Relaxed structures: Ba2ZrPbO6

In Ba2ZrPbO6, one Ba atom in 8 was replaced by Sr or La. All runs used one cell of 40 atoms, in which the atoms and the lattice relaxed.

Sr substituting for Ba in Ba2ZrPbO6 (Fm-3m), 1 in 8, relaxed in PBEsol (VASP):
{"group": "P-43m", "cell": {"a": 8.452}, "sites": [["Ba", "1b", 0.5, 0.5, 0.5], ["Ba", "3c", 0, 0.5, 0.5], ["Ba", "3d", 0, 0, 0.5], ["O", "12i", 0.0045, 0.2477, 0.7523], ["O", "12i", 0.2493, 0.2493, 0.5052], ["Pb", "4e", 0.2498, 0.2498, 0.2498], ["Sr", "1a", 0, 0, 0], ["Zr", "4e", 0.2489, 0.2489, 0.7511]]}

La substituting for Ba in Ba2ZrPbO6 (Fm-3m), 1 in 8, spin-polarized, relaxed in PBEsol (VASP):
{"group": "P-43m", "cell": {"a": 8.488}, "sites": [["Ba", "1b", 0.5, 0.5, 0.5], ["Ba", "3c", 0, 0.5, 0.5], ["Ba", "3d", 0, 0, 0.5], ["La", "1a", 0, 0, 0], ["O", "12i", 0.0052, 0.2392, 0.7608], ["O", "12i", 0.2469, 0.2469, 0.508], ["Pb", "4e", 0.2502, 0.2502, 0.2502], ["Zr", "4e", 0.2479, 0.2479, 0.7521]]}
